Relaxed structures: MgSc2In

In MgSc2In, one In atom in 12 was replaced by Zn, Cd or Pb. All runs used one cell of 48 atoms, in which the atoms and the lattice relaxed.

MgSc2In (Cmcm), relaxed in HSE06:
{"group": "Cmcm", "cell": {"a": 6.723, "b": 10.455, "c": 5.104}, "sites": [["In", "4c", 0, 0.1541, 0.25], ["Mg", "4c", 0, 0.3596, 0.75], ["Sc", "8g", 0.2459, 0.1037, 0.75]]}

Zn substituting for In in MgSc2In (Cmcm), 1 in 12, relaxed in r2SCAN:
{"group": "Amm2", "cell": {"a": 10.161, "b": 20.285, "c": 10.369}, "sites": [["In", "2b", 0.5, 0, 0.8216], ["In", "4c", 0.2495, 0, 0.5136], ["In", "4d", 0, 0.166, 0.3179], ["In", "4e", 0.5, 0.1661, 0.3221], ["In", "8f", 0.2506, 0.1667, 0.0138], ["Mg", "2a", 0, 0, 0.3014], ["Mg", "2b", 0.5, 0, 0.307], ["Mg", "4c", 0.2516, 0, 0.0287], ["Mg", "4d", 0, 0.1678, 0.8019], ["Mg", "4e", 0.5, 0.1647, 0.8062], ["Mg", "8f", 0.2499, 0.1661, 0.5296], ["Sc", "4d", 0, 0.0804, 0.5634], ["Sc", "4d", 0, 0.0821, 0.0489], ["Sc", "4d", 0, 0.2476, 0.0593], ["Sc", "4e", 0.5, 0.0812, 0.5638], ["Sc", "4e", 0.5, 0.0853, 0.0634], ["Sc", "4e", 0.5, 0.2481, 0.0621], ["Sc", "8f", 0.2421, 0.0796, 0.7745], ["Sc", "8f", 0.2488, 0.0853, 0.2716], ["Sc", "8f", 0.2515, 0.2484, 0.2729], ["Zn", "2a", 0, 0, 0.8183]]}

Zn substituting for In in MgSc2In (Cmcm), 1 in 12, relaxed in PBEsol:
{"group": "Amm2", "cell": {"a": 10.068, "b": 20.056, "c": 10.278}, "sites": [["In", "2b", 0.5, 0, 0.8219], ["In", "4c", 0.2494, 0, 0.5132], ["In", "4d", 0, 0.166, 0.3182], ["In", "4e", 0.5, 0.1661, 0.3224], ["In", "8f", 0.2505, 0.1667, 0.0135], ["Mg", "2a", 0, 0, 0.3022], ["Mg", "2b", 0.5, 0, 0.3075], ["Mg", "4c", 0.2517, 0, 0.0279], ["Mg", "4d", 0, 0.1678, 0.8027], ["Mg", "4e", 0.5, 0.1647, 0.8068], ["Mg", "8f", 0.2499, 0.1661, 0.529], ["Sc", "4d", 0, 0.0803, 0.5641], ["Sc", "4d", 0, 0.0822, 0.0496], ["Sc", "4d", 0, 0.2475, 0.0599], ["Sc", "4e", 0.5, 0.081, 0.5643], ["Sc", "4e", 0.5, 0.0855, 0.064], ["Sc", "4e", 0.5, 0.248, 0.0628], ["Sc", "8f", 0.2422, 0.0795, 0.7738], ["Sc", "8f", 0.2489, 0.0854, 0.2709], ["Sc", "8f", 0.2514, 0.2482, 0.2723], ["Zn", "2a", 0, 0, 0.8188]]}

Zn substituting for In in MgSc2In (Cmcm), 1 in 12, relaxed in HSE06:
{"group": "Amm2", "cell": {"a": 10.183, "b": 20.22, "c": 10.396}, "sites": [["In", "2b", 0.5, 0, 0.8218], ["In", "4c", 0.2494, 0, 0.514], ["In", "4d", 0, 0.1661, 0.3176], ["In", "4e", 0.5, 0.1661, 0.3221], ["In", "8f", 0.2508, 0.1668, 0.0139], ["Mg", "2a", 0, 0, 0.3021], ["Mg", "2b", 0.5, 0, 0.3084], ["Mg", "4c", 0.2512, 0, 0.0272], ["Mg", "4d", 0, 0.1676, 0.8028], ["Mg", "4e", 0.5, 0.165, 0.8076], ["Mg", "8f", 0.25, 0.1662, 0.5284], ["Sc", "4d", 0, 0.0812, 0.5636], ["Sc", "4d", 0, 0.082, 0.0504], ["Sc", "4d", 0, 0.2482, 0.0601], ["Sc", "4e", 0.5, 0.0817, 0.5649], ["Sc", "4e", 0.5, 0.0848, 0.0645], ["Sc", "4e", 0.5, 0.2487, 0.0632], ["Sc", "8f", 0.2425, 0.0804, 0.7735], ["Sc", "8f", 0.2488, 0.0848, 0.2707], ["Sc", "8f", 0.2514, 0.2489, 0.2718], ["Zn", "2a", 0, 0, 0.8179]]}

Cd substituting for In in MgSc2In (Cmcm), 1 in 12, relaxed in r2SCAN:
{"group": "Amm2", "cell": {"a": 10.19, "b": 20.252, "c": 10.42}, "sites": [["Cd", "2a", 0, 0, 0.8214], ["In", "2b", 0.5, 0, 0.8219], ["In", "4c", 0.2495, 0, 0.5132], ["In", "4d", 0, 0.1666, 0.3193], ["In", "4e", 0.5, 0.1665, 0.3216], ["In", "8f", 0.2506, 0.1668, 0.0129], ["Mg", "2a", 0, 0, 0.3043], ["Mg", "2b", 0.5, 0, 0.3072], ["Mg", "4c", 0.2497, 0, 0.0268], ["Mg", "4d", 0, 0.1664, 0.8045], ["Mg", "4e", 0.5, 0.1661, 0.8067], ["Mg", "8f", 0.2504, 0.1667, 0.5277], ["Sc", "4d", 0, 0.0817, 0.5607], ["Sc", "4d", 0, 0.0845, 0.0589], ["Sc", "4d", 0, 0.248, 0.0609], ["Sc", "4e", 0.5, 0.0814, 0.5633], ["Sc", "4e", 0.5, 0.0851, 0.0631], ["Sc", "4e", 0.5, 0.2482, 0.0626], ["Sc", "8f", 0.2482, 0.081, 0.772], ["Sc", "8f", 0.2499, 0.0852, 0.2713], ["Sc", "8f", 0.2504, 0.2483, 0.2716]]}

Cd substituting for In in MgSc2In (Cmcm), 1 in 12, relaxed in PBEsol:
{"group": "Amm2", "cell": {"a": 10.097, "b": 20.013, "c": 10.332}, "sites": [["Cd", "2a", 0, 0, 0.8221], ["In", "2b", 0.5, 0, 0.8223], ["In", "4c", 0.2495, 0, 0.5126], ["In", "4d", 0, 0.1666, 0.32], ["In", "4e", 0.5, 0.1665, 0.322], ["In", "8f", 0.2505, 0.1668, 0.0124], ["Mg", "2a", 0, 0, 0.3054], ["Mg", "2b", 0.5, 0, 0.3078], ["Mg", "4c", 0.2496, 0, 0.0259], ["Mg", "4d", 0, 0.1663, 0.8056], ["Mg", "4e", 0.5, 0.1661, 0.8073], ["Mg", "8f", 0.2503, 0.1666, 0.5269], ["Sc", "4d", 0, 0.0815, 0.5617], ["Sc", "4d", 0, 0.0847, 0.06], ["Sc", "4d", 0, 0.2479, 0.0618], ["Sc", "4e", 0.5, 0.0812, 0.5639], ["Sc", "4e", 0.5, 0.0852, 0.0637], ["Sc", "4e", 0.5, 0.248, 0.0633], ["Sc", "8f", 0.2483, 0.0809, 0.7711], ["Sc", "8f", 0.2499, 0.0853, 0.2704], ["Sc", "8f", 0.2503, 0.2482, 0.2709]]}

Cd substituting for In in MgSc2In (Cmcm), 1 in 12, relaxed in HSE06:
{"group": "Amm2", "cell": {"a": 10.209, "b": 20.188, "c": 10.447}, "sites": [["Cd", "2a", 0, 0, 0.8213], ["In", "2b", 0.5, 0, 0.822], ["In", "4c", 0.2497, 0, 0.5132], ["In", "4d", 0, 0.1667, 0.3194], ["In", "4e", 0.5, 0.1666, 0.3216], ["In", "8f", 0.2508, 0.1668, 0.0129], ["Mg", "2a", 0, 0, 0.3053], ["Mg", "2b", 0.5, 0, 0.3084], ["Mg", "4c", 0.2494, 0, 0.0255], ["Mg", "4d", 0, 0.1663, 0.8055], ["Mg", "4e", 0.5, 0.1662, 0.8079], ["Mg", "8f", 0.2504, 0.1667, 0.5266], ["Sc", "4d", 0, 0.0823, 0.5615], ["Sc", "4d", 0, 0.0841, 0.0601], ["Sc", "4d", 0, 0.2485, 0.0619], ["Sc", "4e", 0.5, 0.082, 0.5643], ["Sc", "4e", 0.5, 0.0845, 0.0642], ["Sc", "4e", 0.5, 0.2487, 0.0636], ["Sc", "8f", 0.2484, 0.0816, 0.7709], ["Sc", "8f", 0.2499, 0.0847, 0.2703], ["Sc", "8f", 0.2504, 0.2488, 0.2706]]}

Pb substituting for In in MgSc2In (Cmcm), 1 in 12, relaxed in r2SCAN:
{"group": "Amm2", "cell": {"a": 10.197, "b": 20.254, "c": 10.437}, "sites": [["In", "2b", 0.5, 0, 0.8203], ["In", "4c", 0.2502, 0, 0.512], ["In", "4d", 0, 0.1669, 0.3214], ["In", "4e", 0.5, 0.1667, 0.3201], ["In", "8f", 0.2495, 0.1666, 0.0122], ["Mg", "2a", 0, 0, 0.3066], ["Mg", "2b", 0.5, 0, 0.3044], ["Mg", "4c", 0.2526, 0, 0.0298], ["Mg", "4d", 0, 0.1681, 0.8065], ["Mg", "4e", 0.5, 0.1671, 0.8051], ["Mg", "8f", 0.2498, 0.1667, 0.5275], ["Pb", "2a", 0, 0, 0.8217], ["Sc", "4d", 0, 0.0816, 0.5611], ["Sc", "4d", 0, 0.086, 0.0646], ["Sc", "4d", 0, 0.2482, 0.0624], ["Sc", "4e", 0.5, 0.0815, 0.5608], ["Sc", "4e", 0.5, 0.0857, 0.0612], ["Sc", "4e", 0.5, 0.2481, 0.0612], ["Sc", "8f", 0.2501, 0.0854, 0.2716], ["Sc", "8f", 0.2501, 0.2479, 0.2712], ["Sc", "8f", 0.2521, 0.0819, 0.7711]]}

Pb substituting for In in MgSc2In (Cmcm), 1 in 12, relaxed in PBEsol:
{"group": "Amm2", "cell": {"a": 10.1, "b": 20.032, "c": 10.344}, "sites": [["In", "2b", 0.5, 0, 0.8207], ["In", "4c", 0.2502, 0, 0.5117], ["In", "4d", 0, 0.167, 0.3218], ["In", "4e", 0.5, 0.1667, 0.3206], ["In", "8f", 0.2496, 0.1666, 0.0118], ["Mg", "2a", 0, 0, 0.3072], ["Mg", "2b", 0.5, 0, 0.3052], ["Mg", "4c", 0.2524, 0, 0.0291], ["Mg", "4d", 0, 0.168, 0.807], ["Mg", "4e", 0.5, 0.1672, 0.8058], ["Mg", "8f", 0.2499, 0.1667, 0.5267], ["Pb", "2a", 0, 0, 0.8219], ["Sc", "4d", 0, 0.0815, 0.5616], ["Sc", "4d", 0, 0.0863, 0.0654], ["Sc", "4d", 0, 0.2481, 0.063], ["Sc", "4e", 0.5, 0.0814, 0.5615], ["Sc", "4e", 0.5, 0.0858, 0.0619], ["Sc", "4e", 0.5, 0.248, 0.062], ["Sc", "8f", 0.2501, 0.2477, 0.2705], ["Sc", "8f", 0.2501, 0.0855, 0.271], ["Sc", "8f", 0.2522, 0.0818, 0.7704]]}

Pb substituting for In in MgSc2In (Cmcm), 1 in 12, relaxed in HSE06:
{"group": "Amm2", "cell": {"a": 10.211, "b": 20.181, "c": 10.461}, "sites": [["In", "2b", 0.5, 0, 0.8202], ["In", "4c", 0.25, 0, 0.5122], ["In", "4d", 0, 0.1669, 0.3213], ["In", "4e", 0.5, 0.1668, 0.32], ["In", "8f", 0.2494, 0.1665, 0.0123], ["Mg", "2a", 0, 0, 0.3077], ["Mg", "2b", 0.5, 0, 0.3054], ["Mg", "4c", 0.2526, 0, 0.0287], ["Mg", "4d", 0, 0.168, 0.8076], ["Mg", "4e", 0.5, 0.1671, 0.8061], ["Mg", "8f", 0.2498, 0.1667, 0.5264], ["Pb", "2a", 0, 0, 0.8217], ["Sc", "4d", 0, 0.082, 0.5619], ["Sc", "4d", 0, 0.0855, 0.0656], ["Sc", "4d", 0, 0.2487, 0.0634], ["Sc", "4e", 0.5, 0.0819, 0.5616], ["Sc", "4e", 0.5, 0.0852, 0.0621], ["Sc", "4e", 0.5, 0.2486, 0.0621], ["Sc", "8f", 0.25, 0.2484, 0.2703], ["Sc", "8f", 0.2501, 0.0849, 0.2706], ["Sc", "8f", 0.2523, 0.0823, 0.7702]]}
